Relaxed structures: MgYAuAg

In MgYAuAg, every Mg atom was replaced by Sc or In. Each began in the structure of MgYAuAg, and the atoms and the lattice relaxed within its symmetry.

MgYAuAg (F-43m), relaxed in LDA (Quantum ESPRESSO):
{"group": "F-43m", "cell": {"a": 6.775}, "sites": [["Ag", "4c", 0.25, 0.25, 0.25], ["Au", "4d", 0.25, 0.25, 0.75], ["Mg", "4b", 0, 0, 0.5], ["Y", "4a", 0, 0, 0]]}

MgYAuAg (F-43m), relaxed in mBEEF (VASP):
{"group": "F-43m", "cell": {"a": 6.907}, "sites": [["Ag", "4c", 0.25, 0.25, 0.25], ["Au", "4d", 0.25, 0.25, 0.75], ["Mg", "4b", 0, 0, 0.5], ["Y", "4a", 0, 0, 0]]}

InYAuAg (F-43m), relaxed in LDA (Quantum ESPRESSO):
{"group": "F-43m", "cell": {"a": 6.796}, "sites": [["Ag", "4c", 0.25, 0.25, 0.25], ["Au", "4d", 0.25, 0.25, 0.75], ["In", "4b", 0, 0, 0.5], ["Y", "4a", 0, 0, 0]]}

InYAuAg (F-43m), relaxed in mBEEF (VASP):
{"group": "F-43m", "cell": {"a": 6.931}, "sites": [["Ag", "4c", 0.25, 0.25, 0.25], ["Au", "4d", 0.25, 0.25, 0.75], ["In", "4b", 0, 0, 0.5], ["Y", "4a", 0, 0, 0]]}
